Relaxed structures: Ga5P3As2

In Ga5P3As2, every P atom was replaced by N or Sb. Each began in the structure of Ga5P3As2, and the atoms and the lattice relaxed within its symmetry.

Ga5P3As2 (C2), relaxed in r2SCAN (VASP):
{"group": "C2", "cell": {"a": 12.373, "b": 5.537, "c": 8.75, "beta": 134.97}, "sites": [["As", "4c", 0.2, 0.9501, 0.1018], ["Ga", "2a", 0, 0.2157, 0], ["Ga", "4c", 0.0932, 0.6999, 0.7912], ["Ga", "4c", 0.1975, 0.1925, 0.5932], ["P", "2b", 0, 0.9497, 0.5], ["P", "4c", 0.102, 0.45, 0.3035]]}

Ga5P3As2 (C2), relaxed in LDA (GPAW):
{"group": "C2", "cell": {"a": 12.321, "b": 5.512, "c": 8.712, "beta": 134.98}, "sites": [["As", "4c", 0.2, 0.95, 0.1017], ["Ga", "2a", 0, 0.2147, 0], ["Ga", "4c", 0.0937, 0.6998, 0.7919], ["Ga", "4c", 0.1977, 0.1929, 0.5937], ["P", "2b", 0, 0.9499, 0.5], ["P", "4c", 0.1019, 0.45, 0.3034]]}

Ga5Sb3As2 (C2), relaxed in r2SCAN (VASP):
{"group": "C2", "cell": {"a": 13.28, "b": 5.949, "c": 9.394, "beta": 134.89}, "sites": [["As", "4c", 0.1992, 0.9496, 0.0951], ["Ga", "2a", 0, 0.1691, 0], ["Ga", "4c", 0.1133, 0.6993, 0.8171], ["Ga", "4c", 0.2052, 0.2167, 0.6144], ["Sb", "2b", 0, 0.9508, 0.5], ["Sb", "4c", 0.0965, 0.4495, 0.2931]]}

Ga5Sb3As2 (C2), relaxed in PBEsol (VASP):
{"group": "C2", "cell": {"a": 13.241, "b": 5.934, "c": 9.366, "beta": 134.88}, "sites": [["As", "4c", 0.1992, 0.9496, 0.095], ["Ga", "2a", 0, 0.1689, 0], ["Ga", "4c", 0.1133, 0.6993, 0.817], ["Ga", "4c", 0.2051, 0.2168, 0.6143], ["Sb", "2b", 0, 0.9507, 0.5], ["Sb", "4c", 0.0965, 0.4495, 0.2928]]}

Ga5Sb3As2 (C2), relaxed in LDA (GPAW):
{"group": "C2", "cell": {"a": 13.125, "b": 5.879, "c": 9.284, "beta": 134.9}, "sites": [["As", "4c", 0.1993, 0.9497, 0.0953], ["Ga", "2a", 0, 0.1708, 0], ["Ga", "4c", 0.1125, 0.6994, 0.8158], ["Ga", "4c", 0.2048, 0.2156, 0.6132], ["Sb", "2b", 0, 0.9507, 0.5], ["Sb", "4c", 0.0966, 0.4495, 0.2931]]}
